Relaxed structures from a DFT study of interstitial As in Pb2ZrTiO6 (R3m)

They can include metastable forms and reference structures, such as a clean host or a free molecule. Learned potentials proposed many of the starting structures, and made any amorphous part.

A periodic cell (AsO36Pb12Ti6Zr6, atomic moments summing to 0.7 μB), relaxed in r2SCAN:
61
Lattice="5.7339 -6.621 -4.7477 -2.867 8.2762 -4.7477 5.7339 6.621 4.7477" pbc="T T T"
O 4.185 2.309 -7.608
Ti 2.843 1.623 -6.31
O 2.688 3.412 -5.377
O 5.593 -1.613 -5.291
O 7.141 5.882 -5.27
O 1.51 6.008 -5.295
O 4.339 5.805 -5.207
Pb 3.054 -1.601 -5.101
O 4.126 0.924 -5.143
Pb 5.761 3.28 -4.889
As -1.328 6.948 -4.421
Zr 2.894 4.991 -3.935
Zr 8.485 4.986 -3.883
Zr 5.784 0.021 -3.844
O 7.187 9.037 -2.979
O 4.216 -0.86 -2.942
O 6.97 4.005 -2.909
O 1.22 4.206 -2.867
O 1.467 9.066 -2.905
O 3.08 -3.236 -2.813
O 7.207 -0.916 -2.806
O 4.271 4.06 -2.83
O 2.776 6.707 -2.752
Pb 3.05 1.675 -2.681
O 5.552 1.708 -2.709
O 4.213 9.161 -2.666
Pb 5.573 -3.388 -2.559
Pb 8.581 1.893 -2.557
Pb 5.8 6.73 -2.482
O 8.182 6.507 -2.376
Pb 0.4 6.547 -2.338
Ti 2.936 -1.599 -1.701
Ti 0.015 3.344 -1.565
Ti 8.497 -1.637 -1.504
Ti 5.667 3.402 -1.482
Ti 2.904 8.352 -1.48
O 3.335 0.402 -0.822
O 4.354 12.057 -0.73
O 8.57 0.044 -0.57
O 5.707 5.131 -0.628
Pb 10.95 0.337 -0.475
O 1.304 2.54 -0.484
O 7.093 2.597 -0.508
O 9.944 2.553 -0.548
O 6.967 7.734 -0.471
O 2.598 9.962 -0.527
O 4.269 2.823 -0.366
O 4.167 7.545 -0.408
O 1.354 7.578 -0.443
Pb 5.542 -0.017 -0.174
Pb 5.81 9.892 -0.175
Pb 3.005 4.947 -0.053
Zr 2.781 1.645 0.806
Zr 8.442 1.729 0.861
Zr 5.77 6.656 0.868
O 4.239 5.693 1.877
O 2.884 3.356 1.964
O 7.241 5.802 1.964
O 5.601 8.392 1.975
O 4.16 10.672 1.972
Pb 5.446 3.292 2.209

A periodic cell (AsO36Pb12Ti6Zr6, charge -1), relaxed in r2SCAN:
61
Lattice="5.7339 -6.621 -4.7477 -2.867 8.2762 -4.7477 5.7339 6.621 4.7477" pbc="T T T"
O 4.157 2.997 -7.087
Ti 3 1.789 -6.225
O 7.203 5.8 -5.357
O 4.372 0.845 -5.299
O 4.342 5.601 -5.308
O 1.379 5.66 -5.327
O 5.715 -1.787 -5.076
Pb 3.031 -1.609 -4.97
Pb 0.133 3.321 -4.99
O 2.674 3.123 -4.926
Pb 5.853 3.45 -4.882
As -1.099 7.589 -4.27
Zr 2.93 4.966 -3.892
Zr 5.714 0.051 -3.815
O 4.118 -0.83 -2.912
O 2.837 6.772 -2.901
O 8.581 6.821 -2.853
O 5.794 1.804 -2.839
O 4.402 4.105 -2.808
O 7.203 4.191 -2.822
O 4.111 9.26 -2.784
Pb 8.426 2.003 -2.701
O 1.441 4.136 -2.658
O 1.416 9.098 -2.7
Pb 5.827 -3.192 -2.619
O 7.082 -0.893 -2.64
Pb 6.092 6.745 -2.563
O 7.094 9.129 -2.632
Pb 2.833 1.775 -2.512
Pb 0.393 6.455 -2.296
Ti 2.849 -1.753 -1.589
Ti 8.538 -1.632 -1.532
Ti 0.028 3.345 -1.517
Ti 5.685 3.347 -1.487
Ti 2.931 8.328 -1.458
O 4.353 11.731 -0.885
O 3.157 0.041 -0.675
O 9.965 2.522 -0.572
O 4.392 7.505 -0.614
O 1.357 2.384 -0.513
O 4.281 2.522 -0.505
O 7.099 2.457 -0.548
O 5.681 4.925 -0.454
O 7.264 7.296 -0.504
O 1.62 7.321 -0.35
O 8.45 -0.145 -0.338
O 2.729 9.772 -0.288
Pb 2.961 5.032 -0.073
Pb 5.736 0.099 -0.038
Zr 8.598 1.682 0.842
Zr 5.778 6.651 0.774
Zr 3.02 11.718 0.755
Zr 2.817 1.678 0.931
O 8.57 3.505 1.703
O 2.788 3.514 1.813
O 4.093 5.868 1.869
O 5.796 8.369 1.92
O 4.424 10.802 1.941
Pb 5.816 3.346 2.07
O 7.032 5.712 2.105
Pb 5.321 6.86 3.933

A periodic cell (AsO36Pb12Ti6Zr6, charge -1), relaxed in r2SCAN:
61
Lattice="5.7339 -6.621 -4.7477 -2.867 8.2762 -4.7477 5.7339 6.621 4.7477" pbc="T T T"
O 4.197 2.298 -7.657
Ti 2.857 1.613 -6.285
O 3.695 6.226 -5.714
Pb 5.691 2.845 -5.596
O 5.613 -1.66 -5.362
O 2.956 3.396 -5.426
O 7.163 6.066 -5.317
O 4.166 0.822 -5.139
O 1.468 1.003 -5.082
O 1.175 5.708 -5.064
Pb 0.14 3.497 -4.856
Zr 3.075 5.063 -4.062
As 5.878 5.111 -4.149
Zr 5.712 -0.019 -3.907
Zr 8.546 4.905 -3.857
O 7.339 -0.924 -3.111
O 1.489 3.989 -2.902
O 7.2 9.025 -2.86
O 4.382 3.936 -2.829
O 2.834 6.638 -2.811
O 1.456 9.055 -2.835
Pb 5.8 -3.367 -2.712
O 4.29 -0.988 -2.728
O 5.845 1.6 -2.659
Pb 0.241 6.423 -2.706
O 8.483 6.603 -2.672
O 4.218 9.008 -2.744
Pb 8.632 1.63 -2.633
Pb 2.998 1.96 -2.628
O 7.608 3.776 -2.257
Pb 5.721 7.074 -2.278
Ti 8.445 -1.648 -1.629
Ti 2.853 8.333 -1.553
Ti 2.922 -1.639 -1.546
Ti -0.025 3.279 -1.534
Ti 5.861 3.351 -1.499
O 8.347 0.057 -0.637
O 9.872 2.622 -0.563
O 5.748 5.013 -0.58
O 1.376 7.378 -0.598
O 2.773 -0.025 -0.538
O 1.303 2.504 -0.467
O 4.206 2.556 -0.538
O 2.72 9.897 -0.485
O 4.158 12.489 -0.47
O 4.104 7.415 -0.383
Pb 5.792 0.166 -0.297
Pb 8.652 4.947 -0.325
Pb 2.979 5.18 -0.288
Pb 0.166 -0.154 -0.148
O 6.873 2.474 -0.15
Zr 2.879 1.677 0.736
Zr 8.589 1.685 0.833
Zr 5.755 6.632 0.93
O 4.211 5.596 1.836
O 4.491 10.764 1.788
O 8.499 3.324 2.034
O 7.162 5.646 1.959
O 5.608 8.304 2.04
O 2.644 3.224 2.117
Pb 5.885 3.461 2.192

A periodic cell (AsO36Pb12Ti6Zr6, charge -2, atomic moments summing to 0.7 μB), relaxed in r2SCAN:
61
Lattice="5.7339 -6.621 -4.7477 -2.867 8.2762 -4.7477 5.7339 6.621 4.7477" pbc="T T T"
O 4.363 2.375 -7.412
Ti 2.925 1.643 -6.098
O 1.473 5.52 -5.365
O 5.781 -1.675 -5.231
O 2.934 3.287 -5.177
O 4.332 5.97 -5.155
O 4.3 0.836 -5.074
O 7.181 5.947 -5.03
Pb 5.827 3.153 -4.926
Pb 0.244 3.46 -4.794
Pb 8.393 8.117 -4.761
Zr 5.802 -0.073 -3.896
Zr 8.636 4.881 -3.856
Zr 2.969 5.198 -3.769
O 1.971 7.026 -3.48
O 4.146 8.972 -2.917
O 1.557 9.408 -2.881
O 3.056 -3.284 -2.834
O 1.848 -1.003 -2.812
O 7.502 -0.714 -2.831
O 6.009 1.724 -2.83
O 4.454 3.932 -2.847
O 1.509 4.048 -2.819
O 7.176 4.164 -2.668
O 8.669 6.694 -2.742
O 7.276 9.059 -2.728
O 4.541 -0.954 -2.607
O 0.262 1.631 -2.568
Pb 2.889 1.995 -2.558
Pb 5.535 -3.422 -2.478
Pb -0.235 6.54 -2.511
Pb 2.738 11.413 -2.465
Pb 8.508 1.559 -2.427
Pb 5.965 6.59 -2.336
O 3.618 6.253 -2.068
Ti 2.602 8.066 -1.983
Ti 8.64 -1.706 -1.452
Ti 5.772 3.358 -1.523
Ti 2.932 -1.67 -1.41
Ti 0.005 3.258 -1.428
O 1.222 7.515 -0.765
O 8.805 0.061 -0.511
Pb 5.526 0.163 -0.454
O 4.39 2.471 -0.536
O 1.533 2.59 -0.463
O 2.597 10.084 -0.529
O 2.994 -0.044 -0.438
O 10.146 2.519 -0.394
O 7.246 2.582 -0.422
O 5.808 4.956 -0.436
O 7.327 7.403 -0.353
O 4.436 12.382 -0.421
As 4.156 7.777 -0.178
Pb 8.616 4.721 -0.091
Pb 3.115 5.029 -0.045
Zr 8.534 1.561 0.923
Zr 2.754 1.673 0.878
Zr 5.996 6.515 1.163
O 4.471 10.622 1.947
O 2.966 3.377 2.125
O 4.537 5.597 2.18

A periodic cell (AsO36Pb12Ti6Zr6, charge -3), relaxed in r2SCAN:
61
Lattice="5.7339 -6.621 -4.7477 -2.867 8.2762 -4.7477 5.7339 6.621 4.7477" pbc="T T T"
O 2.938 0.09 -7.423
O 4.424 2.363 -7.411
Ti 2.927 1.643 -6.096
O 1.479 5.539 -5.416
O 5.793 -1.657 -5.26
O 3.009 3.33 -5.238
O 4.338 5.986 -5.157
O 4.397 -4.053 -5.113
O 4.327 0.871 -5.065
O 1.609 0.885 -5.012
Pb 5.79 3.139 -4.955
O 7.17 6.002 -4.968
Pb 0.119 3.454 -4.81
Pb 8.39 8.135 -4.78
Zr 5.822 -0.087 -3.896
Zr 8.593 4.923 -3.835
Zr 2.935 5.139 -3.849
O 1.931 6.982 -3.506
O 4.476 3.885 -2.893
O 1.501 3.969 -2.854
O 4.206 8.862 -2.913
O 1.637 9.371 -2.944
O 1.831 -1.013 -2.829
O 7.513 -0.733 -2.828
O 6.021 1.7 -2.827
O 7.307 9.093 -2.733
O 4.523 -0.945 -2.647
Pb 2.878 1.948 -2.563
O 7.222 4.112 -2.622
Pb 5.518 -3.459 -2.518
Pb -0.248 6.541 -2.509
Pb 2.73 11.421 -2.469
O 0.285 1.567 -2.412
Pb 8.517 1.635 -2.445
Pb 5.831 6.666 -2.255
O 3.577 6.141 -2.172
Ti 2.629 7.986 -2.019
Ti 5.757 3.354 -1.542
Ti 2.925 -1.664 -1.425
Ti 8.641 -1.685 -1.438
Ti 0.022 3.252 -1.423
O 1.249 7.507 -0.786
O 4.379 2.464 -0.558
O 2.997 -0.018 -0.473
O 8.831 0.079 -0.515
Pb 5.514 0.155 -0.456
O 2.578 10.174 -0.537
O 1.522 2.626 -0.388
O 7.198 2.569 -0.35
O 5.809 4.943 -0.443
O 4.436 12.418 -0.394
Pb 8.578 4.707 -0.089
Pb 3.172 5.1 -0.082
As 4.15 7.81 -0.127
Zr 8.523 1.56 0.908
Zr 2.787 1.696 0.88
Zr 5.967 6.547 1.168
O 8.765 3.328 1.922
O 4.472 10.606 1.932
O 3.037 3.344 2.185
O 4.558 5.58 2.211

A periodic cell (AsO36Pb12Ti6Zr6, charge -1), relaxed in r2SCAN:
61
Lattice="5.7339 -6.621 -4.7477 -2.867 8.2762 -4.7477 5.7339 6.621 4.7477" pbc="T T T"
O 4.326 2.366 -7.42
Ti 2.926 1.643 -6.101
O 1.461 5.512 -5.307
O 5.789 -1.7 -5.211
O 4.297 5.958 -5.159
O 4.297 0.798 -5.101
O 2.889 3.26 -5.131
O 7.133 5.907 -5.025
Pb 5.828 3.221 -4.858
Pb 0.308 3.404 -4.798
Pb 8.407 8.1 -4.784
Zr 5.784 -0.042 -3.891
Zr 8.678 4.842 -3.897
Zr 2.972 5.248 -3.71
O 2.04 7.058 -3.405
O 4.113 9.08 -2.901
O 1.509 9.466 -2.876
O 3.076 -3.284 -2.84
O 1.87 -0.987 -2.797
O 7.492 -0.702 -2.848
O 5.947 1.746 -2.835
O 4.418 4.033 -2.793
O 1.516 4.094 -2.796
O 8.653 6.665 -2.788
O 0.158 1.682 -2.75
O 7.15 4.167 -2.715
O 7.254 9.003 -2.729
O 4.555 -0.974 -2.585
Pb 2.941 2.047 -2.58
Pb 8.526 1.521 -2.452
Pb -0.212 6.548 -2.508
Pb 5.56 -3.357 -2.432
Pb 6.154 6.525 -2.438
Ti 2.558 8.211 -1.91
O 3.669 6.479 -1.831
Ti -0.011 3.262 -1.45
Ti 5.799 3.367 -1.468
Ti 2.942 -1.678 -1.397
Ti 8.643 -1.712 -1.443
O 1.222 7.544 -0.727
O 2.604 10.04 -0.557
O 8.772 0.053 -0.521
O 1.509 2.524 -0.533
O 4.372 2.481 -0.538
O 7.263 2.554 -0.476
O 4.396 12.38 -0.462
O 3.005 -0.083 -0.393
Pb 5.543 0.173 -0.424
O 10.145 2.487 -0.432
O 5.848 4.922 -0.397
O 7.355 7.331 -0.396
As 4.215 7.537 -0.363
Pb 8.671 4.746 -0.081
Pb 2.97 4.901 0.031
Zr 2.716 1.646 0.865
Zr 8.557 1.556 0.931
Zr 6.015 6.477 1.155
O 4.466 10.651 1.948
O 2.876 3.419 2.054
Pb 5.667 3.144 2.244
O 4.544 5.59 2.212

A periodic cell (AsO36Pb12Ti6Zr6, charge +5), relaxed in r2SCAN:
61
Lattice="5.7339 -6.621 -4.7477 -2.867 8.2762 -4.7477 5.7339 6.621 4.7477" pbc="T T T"
O 4.252 2.286 -7.629
Ti 2.887 1.763 -6.281
O 4.345 0.816 -5.318
O 3.04 3.335 -5.252
O 7.12 5.684 -5.305
O 1.443 5.823 -5.265
O 5.773 -1.771 -5.135
O -1.378 5.951 -5.103
O 4.319 6.029 -5.047
Pb 5.635 3.421 -4.817
As 4.096 7.607 -4.205
Zr 5.776 0.018 -4.077
Zr 8.542 4.986 -3.953
Zr 2.732 4.876 -3.934
O 3.078 6.801 -2.963
O 4.297 8.935 -3.001
O 0.16 1.823 -2.885
O 7.126 3.981 -2.857
O 1.579 -0.731 -2.793
O 4.403 4.122 -2.779
O 8.573 6.638 -2.764
O 7.251 9.058 -2.786
O 7.204 -0.897 -2.741
O 4.369 -0.823 -2.723
O 5.785 1.652 -2.718
Pb -0.272 6.62 -2.705
O 1.545 9.202 -2.681
Pb 5.589 -3.017 -2.571
Pb 2.536 1.663 -2.623
O 1.433 4.216 -2.616
Pb 8.395 1.813 -2.534
Pb 6.063 6.654 -2.294
Ti 8.656 -1.665 -1.746
Ti -0.094 3.325 -1.555
Ti 2.758 -1.686 -1.498
Ti 5.717 3.447 -1.525
Ti 2.819 8.314 -1.49
Pb 5.17 0.384 -0.971
O 10.125 2.314 -0.553
O 4.446 7.579 -0.554
O 3.106 9.95 -0.583
O 3.026 0.048 -0.519
O 1.498 2.502 -0.527
O 7.25 2.54 -0.542
O 5.87 5.009 -0.477
O 1.598 7.394 -0.495
O 7.297 7.439 -0.458
O 4.441 2.471 -0.425
Pb 2.613 4.753 -0.431
O 8.451 -0.111 -0.292
Pb 5.541 9.827 -0.185
Pb 11.375 0.047 -0.097
Pb 8.486 5.209 -0.12
Zr 8.683 1.869 0.825
Zr 2.81 1.634 0.895
Zr 5.631 6.642 0.911
O 2.885 3.411 1.932
O 4.4 10.727 1.944
O 8.632 3.467 1.992
Pb 5.526 3.143 2.132
O 4.247 5.905 2.148

A periodic cell (AsO36Pb12Ti6Zr6, charge +2, atomic moments summing to 0.8 μB), relaxed in r2SCAN:
61
Lattice="5.7339 -6.621 -4.7477 -2.867 8.2762 -4.7477 5.7339 6.621 4.7477" pbc="T T T"
O 4.231 2.469 -7.517
Ti 2.857 1.793 -6.259
O 4.396 5.596 -5.393
O 5.882 -1.605 -5.324
O 4.325 0.821 -5.326
O 1.496 5.917 -5.287
O 7.163 5.835 -5.248
O 2.918 3.275 -5.138
Pb 5.563 3.449 -4.874
Pb 2.773 -1.446 -4.809
Zr 5.719 0.04 -4.021
Zr 8.591 4.91 -3.986
As 4.377 7.582 -3.999
Zr 2.803 5.056 -3.911
O 8.66 6.702 -2.852
O 4.3 9.05 -2.909
O 4.286 -0.891 -2.847
O 7.181 -0.89 -2.758
O 0.149 1.809 -2.842
O 7.164 4.055 -2.819
O 4.448 4.192 -2.8
O 7.224 9.057 -2.779
O 5.779 1.721 -2.741
Pb 2.546 1.773 -2.685
O 1.513 4.096 -2.737
Pb -0.281 6.592 -2.668
O 1.535 9.177 -2.745
Pb 8.321 1.659 -2.575
Pb 5.688 -3.039 -2.51
O 2.73 6.627 -2.509
Pb 6.178 6.387 -2.322
Ti 8.651 -1.754 -1.739
Ti -0.053 3.346 -1.587
Ti 2.728 -1.646 -1.524
Ti 5.693 3.342 -1.513
Ti 2.748 8.242 -1.49
Pb 5.2 0.239 -0.832
O 3.089 10.002 -0.611
O 2.866 0.034 -0.503
O 7.205 2.54 -0.51
O 10.133 2.506 -0.512
O 1.497 2.597 -0.523
Pb 2.663 4.856 -0.509
O 4.4 7.61 -0.486
O 8.52 -0.018 -0.395
O 4.378 2.534 -0.446
O 5.802 4.956 -0.412
O 7.3 7.429 -0.422
O 4.355 12.552 -0.399
O 1.551 7.637 -0.262
Pb 5.556 9.772 -0.279
Pb 11.318 -0.128 -0.115
Zr 2.767 1.64 0.844
Zr 8.723 1.875 0.814
Zr 5.611 6.632 0.9
O 3.036 3.435 1.845
O 7.279 5.843 1.943
O 4.469 10.791 1.897
Pb 5.597 3.045 2.006
O 8.569 3.431 2.018
O 4.221 5.935 2.121

A periodic cell (AsO36Pb12Ti6Zr6, charge +4, atomic moments summing to 0.8 μB), relaxed in r2SCAN:
61
Lattice="5.7339 -6.621 -4.7477 -2.867 8.2762 -4.7477 5.7339 6.621 4.7477" pbc="T T T"
O 4.266 2.318 -7.591
Ti 2.881 1.777 -6.281
O 4.338 0.782 -5.346
O 7.155 5.671 -5.329
O 1.465 5.858 -5.279
O 3.014 3.304 -5.205
O 5.792 -1.762 -5.144
O 4.381 5.945 -5.037
Pb 2.786 -1.42 -4.847
Pb 5.639 3.481 -4.812
As 4.122 7.584 -4.183
Zr 5.766 0.051 -4.063
Zr 8.565 4.986 -3.952
Zr 2.73 4.894 -3.937
O 0.16 1.815 -2.879
O 3.114 6.741 -2.882
O 4.346 8.931 -2.926
O 4.327 -0.858 -2.815
O 1.57 -0.75 -2.805
O 5.801 1.73 -2.815
O 7.129 4.05 -2.832
O 4.395 4.129 -2.773
O 8.581 6.674 -2.809
O 7.279 9.093 -2.782
O 7.193 -0.875 -2.716
Pb -0.261 6.669 -2.686
O 1.561 9.179 -2.722
Pb 5.591 -2.992 -2.593
Pb 2.526 1.677 -2.618
O 1.442 4.195 -2.624
Pb 8.377 1.832 -2.53
Pb 6.083 6.605 -2.291
Ti 8.652 -1.665 -1.73
Ti 2.751 -1.675 -1.502
Ti -0.089 3.338 -1.544
Ti 5.686 3.441 -1.528
Ti 2.826 8.293 -1.504
Pb 5.152 0.393 -0.972
O 10.111 2.338 -0.55
O 3.076 9.924 -0.56
O 2.917 0.027 -0.504
O 1.474 2.499 -0.521
O 7.217 2.495 -0.547
O 5.861 5.014 -0.484
O 1.589 7.355 -0.537
O 7.296 7.436 -0.465
O 4.436 7.571 -0.526
O 4.382 2.565 -0.416
Pb 2.631 4.788 -0.437
O 4.358 12.515 -0.397
O 8.536 -0.14 -0.27
Pb 5.53 9.808 -0.195
Pb 11.37 0.053 -0.088
Zr 8.669 1.849 0.832
Zr 2.807 1.648 0.882
Zr 5.634 6.635 0.912
O 2.863 3.411 1.943
O 4.402 10.728 1.945
O 8.622 3.453 1.984
Pb 5.529 3.14 2.142
O 4.249 5.875 2.125

A periodic cell (AsO78Pb26Ti13Zr13, charge -3), relaxed in r2SCAN:
131
Lattice="11.4679 -3.3105 4.7477 8.6009 1.6552 -9.4954 2.867 8.2762 9.4954" pbc="T T T"
O 9.918 2.52 -7.622
Ti 8.585 1.694 -6.218
O 10.09 1.053 -5.263
O 8.663 3.402 -5.304
O 13.016 0.776 -5.208
O 7.246 0.863 -5.232
Pb 11.306 3.232 -4.852
Zr 11.458 -0.038 -3.863
Zr 17.21 0.071 -3.858
Zr 8.545 4.977 -3.828
O 15.778 -0.961 -2.851
O 11.478 1.803 -2.947
O 10.18 4.14 -2.891
O 13.054 -0.893 -2.824
O 18.708 -0.861 -2.825
O 17.212 1.763 -2.771
O 5.954 1.686 -2.742
O 12.989 4.03 -2.66
O 7.132 4.114 -2.749
Pb 8.46 1.524 -2.471
Pb 14.192 1.63 -2.45
Pb 11.322 6.725 -2.491
Ti 5.728 3.276 -1.507
Ti 11.418 3.284 -1.53
Ti 17.188 3.319 -1.456
Ti 14.336 -1.639 -1.432
O 12.785 2.164 -0.69
O 8.553 0.001 -0.562
O 14.492 0.055 -0.558
O 11.479 4.958 -0.558
O 12.904 7.454 -0.617
O 2.876 -0.003 -0.485
O 4.371 2.447 -0.486
O 7.247 2.549 -0.498
O 10.055 2.478 -0.515
O 18.63 2.529 -0.496
O 15.731 2.613 -0.498
Pb 14.105 5.192 -0.45
O 10.089 7.523 -0.536
O 15.928 -2.26 -0.407
Pb 17.017 -0.059 -0.064
Pb 8.491 4.722 -0.122
Pb 5.61 -0.09 -0.027
Pb 11.491 0.055 -0.04
Zr 8.555 1.559 0.895
Zr 2.873 1.711 0.925
Zr 14.287 1.835 0.911
Zr 11.344 6.643 0.862
Zr 17.122 6.557 0.872
O 13.339 3.709 1.185
O 15.626 5.561 1.746
O 13.07 6.11 1.743
O 12.867 0.707 1.845
O 15.845 0.548 1.856
O 7.063 0.715 1.895
O 10.119 0.698 1.905
O 4.387 0.754 1.935
O 8.59 3.312 1.931
O 7.497 5.64 1.853
O 18.728 5.772 1.945
O 11.529 8.409 1.924
O 11.523 -1.603 2.014
O 20.144 3.415 1.965
O 2.899 3.365 2.074
O 10.144 5.612 2.075
Pb 11.181 3.236 2.192
Pb 8.466 -1.7 2.278
Pb 14.259 -1.455 2.253
Pb 5.749 3.307 2.313
Pb 14.137 8.203 2.269
Pb 8.527 8.469 2.35
Pb 17.192 3.343 2.483
O 14.944 2.849 2.572
Ti 14.03 4.715 2.695
Ti 5.704 0.006 3.275
Ti 11.473 -0.013 3.298
Ti 8.612 4.983 3.324
Ti 20.046 4.992 3.313
O 12.604 4.255 3.912
O 14.001 6.859 4.141
O 7.246 -0.78 4.183
O 12.959 -0.82 4.207
O 5.758 1.643 4.224
O 11.522 1.639 4.212
O 7.087 4.168 4.156
O 8.545 6.629 4.224
O 20.158 6.677 4.185
O 10.125 -0.809 4.309
O 17.278 1.61 4.294
O 9.869 4.034 4.376
O 4.221 4.117 4.404
O 18.794 4.198 4.409
As 15.559 4.549 4.603
Pb 11.628 6.533 4.605
Pb 17.25 6.78 4.647
Pb 11.46 -3.233 4.73
Pb 8.635 1.747 4.744
Pb 14.602 1.767 4.676
Pb 5.636 6.56 4.714
Zr 5.703 3.284 5.632
Zr 11.525 3.278 5.593
Zr 8.62 8.235 5.67
Zr 17.384 3.286 5.877
O 7.384 2.535 6.608
O 13.176 2.601 6.628
O 11.622 5.06 6.62
O 10.109 2.354 6.666
O 5.853 5.045 6.656
O 4.395 7.381 6.654
O 7.11 7.432 6.693
O 10.142 7.383 6.688
O 12.846 7.446 6.721
O 15.997 2.241 6.909
Pb 8.487 4.967 7.036
Pb 11.437 0.047 7.088
Pb 14.19 4.928 7.089
O 17.5 4.906 7.076
Ti 11.429 6.593 8.022
Ti 5.696 6.724 7.991
Ti 14.358 1.639 8.055
O 8.714 3.353 8.893
O 12.846 0.968 8.959
O 14.458 3.323 9.004
O 7.195 5.841 8.962
O 10.041 5.778 8.972
O 12.83 5.824 9.09
O 15.849 5.914 9.099
Pb 11.423 3.309 9.496
Zr 14.318 5.014 10.407
O 12.872 4.044 11.408
O 8.644 6.645 11.424

A periodic cell (AsO78Pb26Ti13Zr13, charge -1), relaxed in r2SCAN:
131
Lattice="11.4679 -3.3105 4.7477 8.6009 1.6552 -9.4954 2.867 8.2762 9.4954" pbc="T T T"
O 10.053 2.321 -7.566
Ti 8.586 1.621 -6.244
O 9.959 0.65 -5.373
O 15.727 0.771 -5.322
O 7.138 0.871 -5.294
O 12.849 0.899 -5.315
O 8.742 3.279 -5.271
Pb 11.286 3.329 -4.933
Zr 11.453 -0.001 -3.853
Zr 17.255 -0.038 -3.871
Zr 8.523 5.012 -3.858
O 10.941 1.867 -3.188
O 18.818 -0.803 -2.87
O 17.293 1.746 -2.869
O 5.569 1.766 -2.889
Pb 14.719 1.791 -2.887
O 10.2 4.331 -2.94
O 15.732 -0.872 -2.789
O 7.225 3.962 -2.753
O 12.861 4.017 -2.796
O 13.007 -0.652 -2.693
Pb 8.586 1.649 -2.536
Pb 11.332 6.639 -2.46
Ti 11.331 3.423 -1.611
Ti 5.731 3.325 -1.475
Ti 17.204 3.335 -1.476
Ti 14.352 -1.657 -1.424
As 12.702 1.457 -1.123
O 9.822 2.673 -0.652
O 15.74 2.474 -0.632
O 4.186 2.61 -0.603
O 11.32 5.115 -0.627
O 2.914 -0.001 -0.545
O 8.605 -0.038 -0.538
O 7.004 2.378 -0.476
O 18.591 2.437 -0.519
O 17.195 4.944 -0.51
O 9.989 7.509 -0.513
O 12.883 7.51 -0.519
O 14.736 -0.341 -0.17
Pb 5.731 0.019 -0.059
Pb 17.134 -0.013 -0.056
Pb 8.625 4.947 -0.06
Pb 11.043 -0.368 0.001
O 12.721 2.978 -0.015
Pb 14.299 4.901 -0.025
Zr 14.353 1.616 0.925
Zr 2.858 1.659 0.878
Zr 8.567 1.674 0.86
Zr 11.456 6.596 0.881
Zr 17.154 6.622 0.895
O 4.468 0.864 1.845
O 7.143 0.734 1.914
O 10.201 0.904 1.862
O 16.036 0.977 1.884
O 2.836 3.419 1.906
O 8.501 3.425 1.872
O 14.54 3.412 1.943
O 9.978 5.672 1.901
O 12.999 5.716 1.875
O 18.769 5.865 1.879
O 11.402 8.365 1.874
O 20.024 3.419 1.951
O 15.707 5.781 1.972
O 7.286 5.888 1.968
O 11.507 -1.648 2.057
O 13.005 0.726 2.103
Pb 8.459 -1.676 2.328
Pb 14.294 -1.596 2.258
Pb 11.433 3.245 2.281
Pb 5.712 3.306 2.323
Pb 17.029 3.289 2.313
Pb 8.559 8.154 2.3
Pb 14.287 8.255 2.318
Ti 5.711 0.013 3.225
Ti 11.475 -0.029 3.299
Ti 8.596 4.951 3.276
Ti 14.335 4.963 3.288
Ti 20.026 4.959 3.276
O 9.964 -0.743 4.18
O 5.789 1.66 4.176
O 17.261 1.668 4.236
O 9.969 4.029 4.215
O 4.272 4.113 4.223
O 12.889 4.141 4.18
O 15.751 4.133 4.248
O 7.131 4.188 4.198
O 8.748 6.575 4.227
O 20.093 6.661 4.189
O 12.807 -0.864 4.337
O 11.484 1.63 4.262
O 18.588 4.279 4.254
O 14.364 6.615 4.253
Pb 14.312 1.63 4.713
Pb 8.687 1.696 4.68
Pb 5.719 6.609 4.696
Pb 11.447 6.644 4.69
Pb 17.227 6.58 4.746
Zr 5.669 3.315 5.635
Zr 11.467 3.314 5.632
Zr 8.57 8.276 5.628
Zr 17.191 3.308 5.657
O 7.294 2.464 6.606
O 11.427 5.084 6.596
O 17.102 5.117 6.613
O 7.129 7.307 6.638
O 4.427 7.389 6.639
O 10.134 7.432 6.628
O 10.001 2.398 6.685
O 15.714 2.411 6.675
O 13.028 2.518 6.658
O 5.753 5.027 6.679
O 12.857 7.376 6.691
Pb 11.4 0.012 7.049
Pb 8.435 4.982 7.027
Pb 14.313 4.909 7.084
Ti 14.309 1.652 8.018
Ti 5.711 6.623 8.028
Ti 11.373 6.566 7.956
O 12.852 0.897 8.93
O 18.608 5.513 8.866
O 12.779 5.603 8.937
O 7.152 5.773 8.95
O 9.973 5.795 8.91
O 14.394 3.306 8.961
O 15.746 5.803 8.965
Pb 11.458 3.406 9.465
Pb 2.904 8.221 9.45
Zr 14.349 4.919 10.428
O 12.85 4.028 11.397
O 8.59 6.75 11.357
